Relaxed structures from a DFT study of interstitial Cr in Sc2O3 (Ia-3)

They can include metastable forms and reference structures, such as a clean host or a free molecule. Learned potentials proposed many of the starting structures, and made any amorphous part.

A periodic cell (CrO96Sc64, charge +4, atomic moments summing to 1.8 μB), relaxed in r2SCAN:
161
Lattice="-9.8336 -9.8336 0 -9.8336 0 -9.8336 0 -9.8336 -9.8336" pbc="T T T"
O -11.23 -11.13 -18.727
O -13.832 -13.375 -18.381
O -16.012 -15.773 -18.331
Sc -17.18 -14.754 -17.207
Sc -12.631 -14.753 -17.209
Sc -11.955 -9.868 -17.226
Sc -14.699 -12.246 -16.868
Sc -9.817 -7.625 -16.84
O -16.013 -13.732 -16.085
O -13.457 -10.76 -16.142
O -8.513 -8.937 -16.116
O -15.683 -18.283 -16.04
O -13.83 -16.131 -16.037
O -10.77 -11.217 -16.031
O -18.328 -15.95 -15.881
O -13.347 -13.454 -15.691
O -11.221 -8.533 -15.691
Sc -12.287 -16.867 -14.759
Sc -14.691 -14.742 -14.715
Sc -17.132 -12.584 -14.659
Sc -12.284 -11.941 -14.745
Sc -9.829 -9.869 -14.711
Sc -14.753 -9.834 -14.743
Sc -7.333 -7.742 -14.739
Sc -9.782 -4.973 -14.47
O -16.171 -16.018 -13.852
O -13.357 -18.383 -13.811
O -11.226 -13.46 -13.804
O -8.433 -11.123 -13.803
O -13.35 -8.551 -13.815
O -10.786 -16.148 -13.461
O -15.68 -13.335 -13.451
O -13.807 -11.222 -13.458
O -8.881 -8.419 -13.477
O -10.799 -6.367 -13.463
O -13.472 -15.692 -13.35
O -6.211 -8.888 -13.368
O -18.34 -13.778 -13.344
O -8.546 -13.82 -13.331
O -11.115 -10.769 -13.35
Sc -9.821 -12.276 -12.661
Sc -14.744 -17.224 -12.644
Sc -16.832 -14.762 -12.261
Sc -11.97 -14.742 -12.328
Sc -12.639 -9.836 -12.291
Sc -7.717 -9.837 -12.292
Sc -2.809 -9.837 -12.292
Sc -11.969 -4.929 -12.255
Sc -9.852 -17.246 -11.969
Sc -14.754 -12.272 -11.936
Sc -4.911 -12.284 -11.939
Sc -9.82 -7.396 -11.923
O -8.544 -5.853 -11.251
O -11.123 -18.722 -11.229
O -8.508 -15.731 -11.24
O -13.465 -13.797 -11.234
O -16.035 -10.769 -11.223
O -6.21 -10.786 -11.215
O -11.115 -8.902 -11.233
O -10.8 -13.305 -11.12
O -8.881 -11.255 -11.106
O -18.718 -11.233 -11.124
O -13.806 -8.451 -11.125
O -3.97 -8.433 -11.125
O -5.849 -6.311 -11.135
O -10.786 -3.523 -11.121
O -11.201 -16.002 -10.783
O -16.137 -13.464 -10.77
O -13.35 -11.121 -10.768
O -3.524 -11.124 -10.774
O -8.432 -8.55 -10.78
O -11.225 -6.212 -10.779
O -6.339 -13.489 -10.729
Sc -9.782 -14.7 -10.116
Sc -7.3 -16.921 -9.922
Sc -14.761 -14.758 -9.856
Sc -12.345 -12.604 -9.871
Sc -9.828 -9.802 -9.872
Sc -14.692 -4.931 -9.868
Sc -9.833 -0.038 -9.852
Sc -17.207 -11.953 -9.823
Sc -7.333 -11.931 -9.844
Sc -14.753 -9.838 -9.839
Sc -4.901 -9.829 -9.837
Sc -12.283 -7.73 -9.839
Sc -2.453 -7.72 -9.843
Sc -7.372 -7.022 -9.83
Sc -9.831 -4.913 -9.827
Sc -12.288 -2.805 -9.824
O -11.221 -11.138 -8.892
O -16.139 -8.56 -8.899
O -6.297 -8.54 -8.901
O -13.347 -6.219 -8.893
O -3.527 -6.204 -8.906
O -8.44 -3.631 -8.89
O -8.499 -13.558 -8.7
O -10.77 -8.454 -8.551
O -0.91 -8.471 -8.554
O -8.886 -6.314 -8.556
O -9.154 -16.009 -8.496
O -13.783 -13.351 -8.549
O -15.675 -11.24 -8.543
O -5.851 -11.222 -8.542
O -8.511 -10.735 -8.468
O -3.611 -8.893 -8.457
O -11.073 -13.877 -8.355
O -13.457 -8.912 -8.441
O -6.189 -5.853 -8.446
O -11.124 -3.976 -8.441
O -8.541 -0.936 -8.44
Sc -9.816 -12.045 -7.743
Sc -14.699 -7.427 -7.715
Sc -4.92 -7.393 -7.742
Sc -9.826 -2.469 -7.715
Cr -9.832 -14.751 -7.378
Sc -16.833 -9.872 -7.381
Sc -11.955 -9.802 -7.357
Sc -6.998 -9.799 -7.368
Sc -7.716 -4.92 -7.375
Sc -2.974 -4.92 -7.375
Sc -9.825 -7.369 -7.035
Sc -4.921 -2.445 -7.008
O -1.238 -5.794 -6.397
O -9.157 -13.498 -6.255
O -13.442 -10.781 -6.293
O -8.54 -8.903 -6.311
O -11.123 -5.861 -6.31
O -6.19 -3.984 -6.304
O -10.742 -11.2 -6.196
O -5.84 -8.431 -6.205
O -3.949 -6.322 -6.2
O -8.887 -3.526 -6.194
O -11.228 -8.541 -5.857
O -8.439 -6.208 -5.859
O -6.304 -11.111 -5.849
O -3.526 -3.635 -5.844
O -6.297 -1.298 -5.848
Sc -12.285 -11.953 -4.908
Sc -9.831 -9.801 -4.899
Sc -7.373 -7.719 -4.925
Sc -2.51 -7.067 -4.878
Sc -9.832 -4.926 -4.923
Sc -4.928 -4.914 -4.894
Sc -7.373 -2.817 -4.92
Sc -4.901 -0.01 -4.912
O -8.438 -11.123 -3.98
O -6.303 -6.207 -3.978
O -1.366 -3.67 -3.966
O -8.885 -8.44 -3.626
O -5.851 -3.528 -3.614
O -3.97 -1.409 -3.626
O -11.121 -10.784 -3.52
O -6.202 -8.902 -3.526
O -3.631 -5.876 -3.516
Sc -9.85 -12.261 -2.781
Sc -4.92 -7.4 -2.812
Sc -7.713 -9.836 -2.458
Sc -6.999 -4.911 -2.489
O -3.639 -3.982 -1.399
O -5.848 -6.338 -1.298
O -8.438 -8.55 -0.935

A periodic cell (CrO96Sc64, charge +5, atomic moments summing to 0.9 μB), relaxed in r2SCAN:
161
Lattice="-9.8336 -9.8336 0 -9.8336 0 -9.8336 0 -9.8336 -9.8336" pbc="T T T"
Sc -19.641 -19.641 -19.646
Sc -14.838 -14.8 -19.615
O -11.229 -11.082 -18.677
O -13.847 -13.36 -18.429
O -16.042 -15.677 -18.279
Sc -12.654 -14.783 -17.194
Sc -11.949 -9.807 -17.163
Sc -9.825 -7.385 -16.867
Sc -14.761 -12.286 -16.847
O -16.048 -13.814 -16.154
O -13.466 -10.781 -16.152
O -13.811 -16.149 -16.053
O -8.538 -8.886 -16.14
O -15.673 -18.283 -16.038
O -10.766 -11.217 -16.023
O -18.284 -16.035 -15.678
O -13.359 -13.47 -15.722
O -11.218 -8.538 -15.686
Sc -14.795 -19.636 -14.824
Sc -12.286 -16.842 -14.761
Sc -19.635 -14.812 -14.803
Sc -14.746 -14.75 -14.756
Sc -17.184 -12.66 -14.787
Sc -9.842 -14.748 -14.742
Sc -12.289 -11.951 -14.746
Sc -14.744 -9.841 -14.749
Sc -9.835 -9.839 -14.742
Sc -7.383 -7.734 -14.749
O -13.369 -18.405 -13.85
O -16.145 -16.051 -13.821
O -11.236 -13.468 -13.812
O -8.435 -11.115 -13.798
O -13.365 -8.555 -13.817
O -10.78 -16.148 -13.467
O -15.703 -13.361 -13.475
O -13.81 -11.233 -13.47
O -8.886 -8.426 -13.452
O -10.768 -6.328 -13.48
O -13.47 -15.712 -13.363
O -18.385 -13.87 -13.379
O -8.559 -13.813 -13.36
O -6.192 -8.936 -13.376
O -11.116 -10.771 -13.349
Sc -14.79 -17.185 -12.662
Sc -19.39 -12.333 -12.587
Sc -9.844 -12.292 -12.631
Sc -16.833 -14.766 -12.29
Sc -11.952 -14.742 -12.29
Sc -12.632 -9.84 -12.295
Sc -7.75 -9.817 -12.294
Sc -2.802 -9.566 -12.269
Sc -11.947 -5.185 -12.313
Sc -9.815 -17.166 -11.953
Sc -14.741 -12.289 -11.954
Sc -5.198 -12.246 -11.996
Sc -9.793 -7.398 -11.922
O -11.104 -18.683 -11.242
O -8.539 -15.685 -11.221
O -13.469 -13.811 -11.237
O -16.026 -10.768 -11.224
O -6.201 -10.712 -11.203
O -11.114 -8.871 -11.222
O -8.558 -5.814 -11.209
O -10.981 -3.29 -11.169
O -10.775 -13.348 -11.115
O -18.681 -11.249 -11.093
O -8.882 -11.221 -11.109
O -13.803 -8.434 -11.117
O -3.981 -8.42 -11.104
O -5.864 -6.323 -11.133
O -3.32 -11.177 -10.965
O -11.219 -16.025 -10.769
O -16.149 -13.466 -10.785
O -6.298 -13.454 -10.782
O -13.349 -11.114 -10.774
O -8.438 -8.531 -10.764
O -11.214 -6.179 -10.734
Sc -7.392 -16.87 -9.829
Sc -14.75 -14.743 -9.843
Sc -9.841 -14.739 -9.836
Sc -12.297 -12.63 -9.84
Sc -17.165 -11.95 -9.811
Sc -7.402 -11.921 -9.796
Sc -14.743 -9.834 -9.843
Sc -9.838 -9.832 -9.83
Sc -4.949 -9.77 -9.781
Sc -12.299 -7.74 -9.823
Sc -2.436 -7.685 -9.793
Sc -7.367 -7.013 -9.836
Sc -9.789 -4.946 -9.763
Sc -12.272 -2.738 -9.561
O -8.431 -13.451 -8.889
O -11.226 -11.111 -8.864
O -16.14 -8.536 -8.889
O -6.3 -8.546 -8.906
O -13.377 -6.188 -8.936
O -3.533 -6.209 -8.899
O -8.443 -3.626 -8.895
O -13.819 -13.364 -8.563
O -5.824 -11.21 -8.555
O -8.888 -16.139 -8.541
O -15.687 -11.216 -8.543
O -10.773 -8.433 -8.532
O -0.931 -8.435 -8.549
O -8.911 -6.298 -8.547
O -11.12 -13.798 -8.434
O -8.538 -10.767 -8.43
O -13.454 -8.885 -8.429
O -3.626 -8.895 -8.441
O -6.213 -5.861 -8.445
O -11.11 -3.959 -8.426
O -8.545 -0.931 -8.44
Sc -9.824 -12.295 -7.739
Sc -14.744 -7.386 -7.733
Sc -4.926 -7.363 -7.717
Sc -9.791 -2.433 -7.682
Sc -7.739 -14.744 -7.382
Sc -16.868 -9.824 -7.388
Sc -11.932 -9.798 -7.393
Sc -7.013 -9.837 -7.369
Sc -7.717 -4.923 -7.363
Sc -2.801 -4.942 -7.422
Sc -4.962 -2.481 -7.068
Sc -9.84 -7.362 -7.018
O -13.474 -10.788 -6.327
O -8.544 -8.905 -6.305
O -11.132 -5.862 -6.322
O -1.291 -5.853 -6.31
O -6.207 -3.983 -6.31
O -8.928 -13.371 -6.195
O -10.736 -11.219 -6.157
O -5.863 -8.443 -6.21
O -3.986 -6.312 -6.202
O -8.899 -3.531 -6.208
O -6.321 -11.131 -5.862
O -8.445 -6.212 -5.862
O -3.522 -3.664 -5.911
O -6.309 -1.288 -5.856
O -11.208 -8.56 -5.817
Sc -12.311 -12.008 -5.193
Sc -9.747 -9.781 -4.968
Sc -2.481 -7.063 -4.958
Sc -7.359 -7.711 -4.922
Sc -4.942 -4.939 -4.938
Sc -7.42 -2.797 -4.939
O -8.453 -11.126 -3.968
O -6.311 -6.198 -3.978
O -1.604 -3.574 -3.79
O -5.904 -3.498 -3.657
O -8.897 -8.449 -3.631
O -3.773 -1.631 -3.586
O -6.211 -8.896 -3.53
O -3.647 -5.898 -3.509
O -11.192 -11.006 -3.147
Sc -4.936 -7.415 -2.797
Sc -7.058 -4.944 -2.476
Cr -2.463 -2.462 -2.463
Sc -7.692 -9.804 -2.442
O -3.561 -3.745 -1.773
O -5.854 -6.298 -1.286
O -8.439 -8.55 -0.94

A periodic cell (CrO96Sc64, charge +5, atomic moments summing to 0.9 μB), relaxed in r2SCAN:
161
Lattice="-9.8336 -9.8336 0 -9.8336 0 -9.8336 0 -9.8336 -9.8336" pbc="T T T"
O -11.16 -11.142 -18.637
O -13.6 -13.444 -18.476
O -16.038 -15.743 -18.206
Sc -11.952 -9.795 -17.155
Sc -12.679 -14.746 -16.925
Sc -9.828 -7.388 -16.861
Sc -14.771 -12.255 -16.831
O -16.026 -13.814 -16.169
O -13.808 -16.154 -16.066
O -13.459 -10.781 -16.131
O -8.543 -8.91 -16.132
O -15.687 -18.282 -16.031
O -10.77 -11.229 -16.015
O -18.267 -16.051 -15.682
O -11.228 -8.552 -15.672
O -13.391 -13.44 -15.639
Sc -19.622 -14.762 -14.793
Sc -17.209 -12.645 -14.751
Sc -7.376 -7.74 -14.75
Sc -12.271 -16.887 -14.711
Sc -14.797 -14.761 -14.709
Sc -9.813 -14.762 -14.707
Sc -12.287 -11.928 -14.701
Sc -9.832 -9.85 -14.742
O -13.356 -18.387 -13.831
O -16.15 -16.051 -13.82
O -11.228 -13.473 -13.818
O -8.444 -11.132 -13.814
O -13.374 -8.533 -13.801
O -10.774 -16.163 -13.46
O -15.699 -13.368 -13.464
O -13.824 -11.228 -13.451
O -8.897 -8.45 -13.47
O -13.472 -15.706 -13.373
O -8.542 -13.816 -13.351
O -6.209 -8.91 -13.369
O -10.775 -6.322 -13.438
O -18.393 -13.816 -13.332
O -11.125 -10.77 -13.339
Sc -14.757 -17.222 -12.641
Sc -9.846 -12.307 -12.632
Sc -11.905 -4.914 -12.58
Sc -16.834 -14.758 -12.316
Sc -11.955 -14.759 -12.283
Sc -12.666 -9.86 -12.309
Sc -7.736 -9.85 -12.314
Sc -2.798 -9.795 -12.348
Sc -5.049 -12.179 -12.034
Sc -9.782 -7.466 -11.992
Sc -9.841 -17.219 -11.949
Sc -14.747 -12.308 -11.935
O -8.547 -5.912 -11.295
O -11.122 -18.767 -11.215
O -8.539 -15.722 -11.232
O -13.478 -13.822 -11.229
O -16.055 -10.786 -11.228
O -6.226 -10.758 -11.245
O -11.118 -8.882 -11.238
O -10.778 -13.373 -11.123
O -18.775 -11.275 -11.1
O -8.895 -11.239 -11.122
O -13.827 -8.46 -11.116
O -3.975 -8.457 -11.133
O -5.865 -6.329 -11.126
O -10.982 -3.61 -11.029
O -3.589 -11.141 -10.865
O -11.226 -16.058 -10.779
O -16.18 -13.483 -10.765
O -6.299 -13.424 -10.814
O -13.365 -11.124 -10.766
O -8.435 -8.566 -10.787
O -11.323 -6.169 -10.695
Sc -9.513 -4.872 -9.921
Sc -9.801 -19.621 -9.831
Sc -7.422 -16.912 -9.828
Sc -9.841 -14.767 -9.844
Sc -12.293 -12.653 -9.834
Sc -2.457 -12.282 -9.836
Sc -17.175 -11.928 -9.848
Sc -7.411 -11.928 -9.82
Sc -14.78 -9.869 -9.842
Sc -9.806 -9.869 -9.826
Sc -4.949 -9.788 -9.837
Sc -12.293 -7.951 -9.835
Sc -2.459 -7.73 -9.834
Sc -7.33 -7.079 -9.841
Cr -12.295 -4.987 -9.836
Sc -4.912 -4.934 -9.824
Sc -5.24 -14.704 -9.747
O -13.268 -6.169 -8.978
O -8.407 -13.483 -8.903
O -11.22 -11.123 -8.903
O -16.15 -8.565 -8.88
O -6.317 -8.578 -8.89
O -3.526 -6.225 -8.89
O -8.456 -3.59 -8.854
O -5.809 -11.276 -8.569
O -10.759 -8.458 -8.553
O -8.893 -6.286 -8.601
O -11.21 -4.375 -8.634
O -8.886 -16.162 -8.543
O -13.809 -13.374 -8.545
O -15.691 -11.238 -8.546
O -3.63 -8.935 -8.453
O -0.942 -8.456 -8.536
O -11.108 -13.819 -8.439
O -8.529 -10.787 -8.441
O -13.469 -8.882 -8.43
O -6.213 -5.888 -8.435
O -8.523 -0.924 -8.423
Sc -9.838 -12.308 -7.733
Sc -14.803 -7.465 -7.676
Sc -4.91 -7.386 -7.72
Sc -9.7 -2.342 -7.632
Sc -7.751 -14.757 -7.353
Sc -11.92 -9.858 -7.36
Sc -16.849 -9.849 -7.353
Sc -7.026 -9.844 -7.358
Sc -2.797 -4.926 -7.385
Sc -7.701 -4.947 -7.341
Sc -9.819 -7.386 -7.037
Sc -4.907 -2.473 -7.035
O -13.459 -10.769 -6.328
O -8.543 -8.899 -6.327
O -1.278 -5.87 -6.296
O -11.113 -5.825 -6.29
O -6.211 -3.981 -6.315
O -8.886 -13.368 -6.204
O -10.762 -11.226 -6.218
O -5.855 -8.456 -6.202
O -3.978 -6.329 -6.209
O -8.896 -3.534 -6.198
O -6.299 -11.139 -5.86
O -11.21 -8.532 -5.869
O -8.439 -6.217 -5.87
O -3.524 -3.639 -5.852
O -6.308 -1.299 -5.853
Sc -12.297 -11.927 -4.968
Sc -2.48 -7.054 -4.958
Sc -4.938 -4.928 -4.961
Sc -9.829 -9.827 -4.931
Sc -4.923 -9.828 -4.904
Sc -7.376 -7.74 -4.918
Sc -7.376 -2.809 -4.916
Sc -4.92 -0.017 -4.925
O -8.452 -11.14 -3.976
O -6.312 -6.217 -3.964
O -1.36 -3.606 -4.032
O -3.982 -1.397 -3.652
O -8.896 -8.456 -3.633
O -5.855 -3.535 -3.635
O -11.125 -10.781 -3.537
O -6.21 -8.899 -3.509
O -3.638 -5.828 -3.545
Sc -9.814 -12.256 -2.837
Sc -4.933 -7.387 -2.798
Sc -7.726 -9.844 -2.477
Sc -7.05 -4.948 -2.494
O -5.858 -6.285 -1.233
O -3.543 -4.367 -1.205
O -8.435 -8.578 -0.945

A periodic cell (CrO48Sc32, charge +3, atomic moments summing to 2.6 μB), relaxed in r2SCAN:
81
Lattice="0 0 -9.8336 0 9.8336 0 9.8336 0 0" pbc="T T T"
Sc 0.027 0.019 -9.82
Sc 4.931 0.046 -9.81
Sc 7.406 2.128 -9.792
Sc 2.464 2.829 -9.824
Sc 0.033 4.924 -9.793
Sc 2.481 7.742 -9.79
Sc 7.375 7.065 -9.615
O 3.553 1.298 -8.908
O 6.305 3.643 -8.928
O 1.406 6.225 -8.882
O 8.452 8.576 -8.839
O 5.822 6.289 -8.563
O 4.022 8.461 -8.551
O 8.92 1.399 -8.531
O 0.932 3.549 -8.538
O 3.636 4.002 -8.456
O 6.23 0.953 -8.435
O 8.565 5.877 -8.414
O 1.312 8.911 -8.433
Sc 4.922 2.468 -7.734
Sc 0.049 7.397 -7.707
Sc 2.828 0.013 -7.375
Sc 7.748 0.054 -7.357
Sc 2.106 4.916 -7.367
Sc 7.028 4.879 -7.388
Sc 0.015 2.458 -7.012
Sc 4.888 7.362 -7.035
O 1.297 0.924 -6.284
O 8.543 3.975 -6.309
O 3.626 5.848 -6.312
O 6.211 8.884 -6.336
O 4.007 1.377 -6.206
O 5.854 3.528 -6.216
O 0.914 6.3 -6.193
O 8.946 8.471 -6.184
O 6.321 6.185 -5.906
O 3.53 8.536 -5.864
O 8.468 1.285 -5.812
O 1.378 3.631 -5.835
Sc 7.397 7.693 -5.131
Sc 7.368 2.804 -4.951
Sc 2.457 7.016 -4.959
Sc 4.909 9.83 -4.954
Sc 0.046 0.019 -4.904
Sc 2.471 2.103 -4.924
Sc 0.003 4.887 -4.932
Sc 4.914 4.91 -4.925
O 6.294 1.273 -4.019
O 3.529 3.618 -3.99
O 1.434 8.555 -3.959
O 8.285 6.238 -3.817
O 3.939 6.318 -3.651
O 0.959 1.4 -3.61
O 8.893 3.503 -3.63
O 6.023 8.278 -3.602
O 3.646 0.909 -3.538
O 6.194 3.934 -3.52
O 1.282 5.816 -3.545
O 8.533 8.742 -3.355
Sc 4.886 2.453 -2.819
Sc 0.227 7.367 -2.771
Sc 7.073 0.22 -2.468
Sc 2.813 4.885 -2.475
Cr 7.384 7.38 -2.454
Sc 2.132 0.04 -2.434
Sc 7.703 4.709 -2.444
Sc 0.054 2.48 -2.089
Sc 4.712 7.389 -2.139
O 6.241 6.018 -1.558
O 8.58 0.995 -1.391
O 1.294 4.021 -1.379
O 3.661 8.943 -1.363
O 5.883 1.424 -1.281
O 3.98 3.524 -1.3
O 8.749 6.484 -1.309
O 0.999 8.444 -1.262
O 6.488 8.527 -1.092
O 1.411 1.308 -0.923
O 8.474 3.656 -0.893
O 3.507 6.205 -0.95
Sc 4.884 4.901 -0.001

A periodic cell (CrO48Sc32, charge +6), relaxed in HSE06:
81
Lattice="0 0 -9.8336 0 9.8336 0 9.8336 0 0" pbc="T T T"
Sc 7.316 6.968 -9.812
O 6.29 3.65 -8.889
O 3.153 1.312 -8.825
O 1.364 6.237 -8.849
O 8.434 8.477 -8.824
Cr 1.078 1.102 -8.743
O 9.248 1.207 -8.607
O 1.234 9.264 -8.627
O 6.243 0.989 -8.476
O 1.039 3.089 -8.516
O 3.644 4.026 -8.469
O 5.857 6.324 -8.528
O 3.927 8.469 -8.529
O 8.546 5.787 -8.446
Sc 4.949 2.525 -7.674
Sc 9.73 7.213 -7.638
Sc 6.995 4.927 -7.351
Sc 2.172 4.954 -7.309
Sc 7.671 9.771 -7.299
Sc 3.025 9.779 -7.205
Sc 4.941 7.345 -7.002
Sc 9.773 2.647 -6.811
O 1.321 1.031 -6.734
O 3.631 5.848 -6.3
O 6.215 8.89 -6.304
O 4.024 1.372 -6.192
O 5.847 3.538 -6.209
O 8.507 4.065 -6.238
O 0.953 6.292 -6.188
O 8.89 8.439 -6.172
O 8.479 1.311 -5.914
O 1.371 3.647 -5.815
O 6.305 6.219 -5.849
O 3.598 8.51 -5.78
Sc 2.531 2.168 -4.888
Sc 7.342 2.837 -4.897
Sc 4.942 4.942 -4.897
Sc 0 4.963 -4.862
Sc 2.491 6.999 -4.91
Sc 7.362 7.694 -4.891
Sc 4.973 9.832 -4.879
Sc 9.758 9.799 -4.855
O 1.394 8.545 -4.051
O 6.324 1.309 -3.984
O 3.538 3.631 -3.992
O 8.453 6.223 -3.949
O 0.989 1.364 -3.601
O 8.891 3.535 -3.623
O 3.99 6.306 -3.619
O 5.889 8.454 -3.616
O 3.65 0.952 -3.547
O 6.22 3.99 -3.535
O 1.31 5.855 -3.513
O 8.577 8.926 -3.458
Sc 0.027 7.319 -2.874
Sc 4.929 2.489 -2.844
Sc 2.2 9.73 -2.625
Sc 6.964 0.026 -2.518
Sc 2.838 4.942 -2.494
Sc 7.694 4.948 -2.475
Sc 9.774 2.541 -2.166
Sc 4.948 7.366 -2.142
O 8.481 1.014 -1.407
O 1.314 3.921 -1.357
O 6.224 5.891 -1.386
O 1.015 8.43 -1.361
O 3.664 8.891 -1.4
O 5.789 1.397 -1.296
O 4.068 3.602 -1.333
O 8.926 6.382 -1.262
O 8.442 3.667 -0.947
O 3.534 6.217 -0.949
O 6.377 8.58 -0.911
O 1.217 1.231 -0.577
Sc 9.372 9.367 -0.47
Sc 7.213 2.199 -0.11
Sc 2.659 3.009 -0.065
Sc 9.802 4.988 -0.085
Sc 2.541 7.673 -0.065
Sc 4.961 4.977 -0.006
Sc 4.972 9.767 -0.035

A periodic cell (CrO48Sc32, charge +5, net moment 1 μB), relaxed in HSE06:
81
Lattice="0 0 -9.8336 0 9.8336 0 9.8336 0 0" pbc="T T T"
Sc 7.323 6.992 -9.829
O 6.295 3.642 -8.888
O 1.369 6.222 -8.852
O 8.418 8.46 -8.856
O 3.163 1.292 -8.83
Cr 1.258 1.198 -8.733
O 9.14 1.246 -8.592
O 1.235 9.295 -8.567
O 6.211 0.982 -8.456
O 1.13 2.944 -8.488
O 3.621 3.993 -8.506
O 8.556 5.79 -8.455
O 5.861 6.324 -8.539
O 3.911 8.467 -8.512
Sc 4.946 2.512 -7.677
Sc 9.744 7.25 -7.666
Sc 7.005 4.925 -7.363
Sc 2.18 4.959 -7.304
Sc 7.718 9.794 -7.346
Sc 2.98 9.74 -7.154
Sc 4.963 7.357 -7.006
Sc 9.708 2.523 -6.826
O 1.311 0.982 -6.524
O 8.5 4.021 -6.259
O 3.633 5.85 -6.309
O 6.229 8.895 -6.311
O 4.018 1.359 -6.199
O 5.841 3.534 -6.215
O 0.958 6.304 -6.197
O 8.911 8.447 -6.202
O 8.434 1.289 -5.852
O 1.353 3.64 -5.873
O 6.307 6.212 -5.858
O 3.608 8.489 -5.759
Sc 2.491 2.149 -4.909
Sc 7.339 2.83 -4.885
Sc 4.936 4.932 -4.907
Sc 9.83 4.945 -4.887
Sc 2.473 7.004 -4.894
Sc 7.378 7.713 -4.913
Sc 4.977 9.831 -4.879
Sc 9.803 9.81 -4.885
O 6.31 1.305 -3.973
O 3.525 3.632 -4.006
O 8.45 6.217 -3.966
O 1.403 8.552 -4.012
O 0.977 1.383 -3.594
O 8.892 3.538 -3.618
O 3.987 6.306 -3.626
O 5.885 8.445 -3.622
O 3.633 0.95 -3.537
O 6.215 3.991 -3.545
O 1.295 5.858 -3.52
O 8.563 8.911 -3.513
Sc 4.938 2.47 -2.855
Sc 0.008 7.355 -2.864
Sc 2.156 9.775 -2.552
Sc 6.98 0.017 -2.51
Sc 7.7 4.936 -2.484
Sc 2.834 4.964 -2.517
Sc 9.78 2.515 -2.142
Sc 4.93 7.38 -2.137
O 8.464 1.005 -1.457
O 4.092 3.628 -1.375
O 6.215 5.893 -1.399
O 3.639 8.904 -1.38
O 5.793 1.4 -1.274
O 1.325 3.954 -1.339
O 8.898 6.353 -1.292
O 0.965 8.427 -1.325
O 8.459 3.661 -0.93
O 3.529 6.229 -0.948
O 6.331 8.57 -0.922
O 1.264 1.264 -0.685
Sc 9.453 9.543 -0.328
Sc 2.69 2.988 -0.18
Sc 7.291 2.162 -0.053
Sc 9.792 5.031 -0.118
Sc 2.512 7.693 -0.058
Sc 4.969 4.981 -0.011
Sc 4.969 9.776 -0.023

A periodic cell (CrO48Sc32, charge +4, net moment 2 μB), relaxed in HSE06:
81
Lattice="0 0 -9.8336 0 9.8336 0 9.8336 0 0" pbc="T T T"
O 8.469 8.571 -8.97
O 3.519 1.294 -8.902
O 1.397 6.224 -8.934
O 6.596 3.583 -8.716
O 1.016 3.536 -8.612
O 5.872 6.328 -8.583
O 3.968 8.454 -8.566
O 8.714 1.584 -8.538
O 3.669 4.027 -8.495
O 8.571 5.93 -8.475
O 1.283 8.93 -8.5
O 6.256 1.158 -8.162
Sc 0.054 7.391 -7.772
Sc 4.661 2.476 -7.681
Cr 7.364 2.45 -7.397
Sc 2.129 4.97 -7.422
Sc 7.067 5.171 -7.402
Sc 7.694 9.582 -7.417
Sc 2.787 9.797 -7.392
Sc 0.245 2.466 -7.134
Sc 4.867 7.373 -7.045
O 8.485 3.773 -6.628
O 1.24 0.911 -6.324
O 6.024 3.329 -6.266
O 3.635 5.835 -6.315
O 6.184 8.832 -6.34
O 3.895 1.395 -6.204
O 0.95 6.314 -6.25
O 8.883 8.439 -6.232
O 8.14 1.348 -6.092
O 1.399 3.64 -5.915
O 3.522 8.541 -5.881
O 6.285 6.188 -5.848
Sc 2.437 2.108 -4.897
Sc 4.89 4.942 -4.893
Sc 0.073 4.958 -4.921
Sc 2.467 7.028 -4.945
Sc 7.358 7.718 -4.904
Sc 0.035 9.767 -4.913
Sc 4.899 9.823 -4.928
Sc 7.342 2.78 -4.7
O 3.524 3.622 -3.998
O 8.471 6.205 -4.045
O 1.373 8.544 -4.015
O 6.298 1.275 -3.924
O 0.908 1.37 -3.671
O 8.924 3.549 -3.714
O 3.986 6.295 -3.655
O 1.296 5.857 -3.578
O 5.852 8.45 -3.644
O 8.534 8.892 -3.559
O 3.613 0.941 -3.548
O 6.189 3.973 -3.528
Sc 4.868 2.449 -2.81
Sc 0.004 7.38 -2.841
Sc 2.105 0.005 -2.491
Sc 2.815 4.928 -2.49
Sc 7.736 4.977 -2.509
Sc 7.019 9.793 -2.47
Sc 0.051 2.484 -2.169
Sc 4.915 7.385 -2.14
O 8.563 0.964 -1.449
O 1.306 3.992 -1.432
O 6.219 5.875 -1.423
O 3.622 8.909 -1.403
O 5.832 1.388 -1.259
O 4.011 3.563 -1.309
O 8.901 6.317 -1.337
O 0.933 8.471 -1.326
O 8.455 3.66 -1.053
O 1.395 1.31 -0.983
O 3.547 6.221 -0.965
O 6.282 8.562 -0.936
Sc 7.413 2.164 -0.273
Sc 2.48 2.825 -0.085
Sc 0.019 4.943 -0.053
Sc 4.889 4.996 -0.065
Sc 7.392 7.045 -0.077
Sc 0.03 9.823 -0.088
Sc 4.843 9.808 -0.064
Sc 2.453 7.736 -0.036
